Relaxed structures: Sn3Ge2SiN8

The amount of S in Sn3Ge2SiN8 was varied, by putting it in place of one N atom (site 1 of 8) in cells of 28 and 14 atoms. In each cell the atoms and the lattice relaxed.

Sn3Ge2SiN8 (Pm), relaxed in r2SCAN (VASP):
{"group": "Pm", "cell": {"a": 8.297, "b": 3.215, "c": 8.324, "beta": 118.27}, "sites": [["Ge", "1a", 0.7611, 0, 0.1685], ["Ge", "1b", 0.2387, 0.5, 0.846], ["N", "1a", 0.0033, 0, 0.3516], ["N", "1a", 0.3067, 0, 0.9846], ["N", "1a", 0.6434, 0, 0.3066], ["N", "1a", 0.6465, 0, 0.6586], ["N", "1b", 0.3275, 0.5, 0.6826], ["N", "1b", 0.3391, 0.5, 0.282], ["N", "1b", 0.7262, 0.5, 0.0437], ["N", "1b", 0.9902, 0.5, 0.7025], ["Si", "1a", 0.4073, 0, 0.2237], ["Sn", "1a", 0.8403, 0, 0.5756], ["Sn", "1b", 0.1717, 0.5, 0.4073], ["Sn", "1b", 0.5981, 0.5, 0.7666]]}

Sn3Ge2SiN8 (Pm), relaxed in PBE+D3 (SIESTA):
{"group": "Pm", "cell": {"a": 8.221, "b": 3.247, "c": 8.42, "beta": 117.3}, "sites": [["Ge", "1a", 0.7667, 0, 0.1639], ["Ge", "1b", 0.2343, 0.5, 0.8509], ["N", "1a", 0.002, 0, 0.3705], ["N", "1a", 0.3054, 0, 0.9877], ["N", "1a", 0.6178, 0, 0.6243], ["N", "1a", 0.6414, 0, 0.2983], ["N", "1b", 0.3305, 0.5, 0.6908], ["N", "1b", 0.334, 0.5, 0.2777], ["N", "1b", 0.7577, 0.5, 0.0418], ["N", "1b", 0.9779, 0.5, 0.7215], ["Si", "1a", 0.4043, 0, 0.2233], ["Sn", "1a", 0.8426, 0, 0.5669], ["Sn", "1b", 0.1789, 0.5, 0.418], ["Sn", "1b", 0.6065, 0.5, 0.7643]]}

S substituting for N (site 1 of 8) in Sn3Ge2SiN8 (Pm), 6.25% S, spin-polarized, relaxed in r2SCAN (VASP):
28
Lattice="0 6.3681 0 4.4874 0 7.4261 4.242 -3.184 -7.2752" pbc="T T T"
N 3.07 -1.691 -5.218
N 3.07 1.691 -5.218
N 5.512 0 -4.845
N 5.601 3.184 -4.774
Ge 4.665 -1.607 -4.316
Ge 4.665 1.607 -4.316
N 4.308 -1.576 -2.52
N 4.308 1.576 -2.52
N 1.459 0 -2.071
Sn 2.433 1.735 -1.657
Sn 2.433 4.633 -1.657
Sn 5.835 -1.639 -1.202
Sn 5.835 1.639 -1.202
N 5.775 0 -0.098
N 5.764 3.184 0.062
N 2.64 1.592 0.502
N 2.64 4.776 0.502
Si 2.573 0 1.277
Si 2.71 3.184 1.415
Sn 6.749 0 1.636
Sn 6.143 3.184 2.142
S 4.451 0 2.525
N 4.064 3.184 2.488
Ge 4.052 3.184 4.325
N 5.92 3.184 4.465
Ge 4.242 0 4.744
N 3.404 1.609 5.109
N 3.404 4.759 5.109

S substituting for N (site 1 of 8) in Sn3Ge2SiN8 (Pm), 6.25% S, spin-polarized, relaxed in PBEsol (VASP):
28
Lattice="0 6.378 0 4.4867 0 7.3879 4.2635 -3.189 -7.2512" pbc="T T T"
N 3.091 -1.699 -5.221
N 3.091 1.699 -5.221
N 5.538 0 -4.855
N 5.626 3.189 -4.782
Ge 4.694 -1.608 -4.326
Ge 4.694 1.608 -4.326
N 4.333 -1.577 -2.529
N 4.333 1.577 -2.529
N 1.472 0 -2.098
Sn 2.46 1.717 -1.676
Sn 2.46 4.661 -1.676
Sn 5.847 -1.64 -1.193
Sn 5.847 1.64 -1.193
N 5.73 0 -0.081
N 5.7 3.189 0.067
N 2.652 1.602 0.472
N 2.652 4.776 0.472
Si 2.588 0 1.246
Si 2.73 3.189 1.39
Sn 6.751 0 1.638
Sn 6.153 3.189 2.133
S 4.446 0 2.512
N 4.073 3.189 2.494
Ge 4.057 3.189 4.334
N 5.938 3.189 4.481
Ge 4.232 0 4.734
N 3.415 1.614 5.129
N 3.415 4.764 5.129

S substituting for N (site 1 of 8) in Sn3Ge2SiN8 (Pm), 12.5% S, relaxed in r2SCAN (VASP):
14
Lattice="0 3.2099 0 -4.4067 0 -7.5856 -4.5618 0 7.6782" pbc="T T T"
N -3.294 0 -5.154
Ge -4.106 1.605 -4.544
N -4.31 1.605 -2.738
N -7.256 0 -2.43
Sn -6.18 1.605 -1.693
Sn -2.782 1.605 -1.419
N -2.952 0 -0.21
N -6.606 1.605 0.54
Si -6.643 0 1.315
Sn -2.433 0 1.749
N -1.385 1.605 2.291
S -4.747 0 2.588
Ge -4.643 0 4.917
N -5.441 1.605 5.435

S substituting for N (site 1 of 8) in Sn3Ge2SiN8 (Pm), 12.5% S, relaxed in PBEsol (VASP):
14
Lattice="0 3.2325 0 -4.5398 0 -7.4077 -4.5103 0 7.3883" pbc="T T T"
N -3.35 0 -5.083
Ge -4.174 1.616 -4.506
N -4.405 1.616 -2.689
N -7.365 0 -2.561
Sn -6.305 1.616 -1.828
Sn -2.87 1.616 -1.343
N -3.15 0 -0.163
N -6.538 1.616 0.335
Si -6.589 0 1.142
Sn -2.431 0 1.761
N -1.298 1.616 2.117
S -4.804 0 2.491
Ge -4.671 0 4.805
N -5.401 1.616 5.386

S substituting for N (site 1 of 8) in Sn3Ge2SiN8 (Pm), 12.5% S, relaxed in PBE+D3 (SIESTA):
14
Lattice="0 3.2798 0 -4.5651 0 -7.3167 -4.6499 0 7.362" pbc="T T T"
N -3.349 0 -5.006
Ge -4.193 1.64 -4.448
N -7.441 0 -2.715
N -4.429 1.64 -2.607
Sn -6.386 1.64 -1.826
Sn -2.872 1.64 -1.209
N -3.314 0 -0.038
N -6.729 1.64 0.331
Si -6.763 0 1.147
Sn -2.502 0 1.935
N -1.267 1.64 1.969
S -4.975 0 2.476
Ge -4.807 0 4.801
N -5.48 1.64 5.507
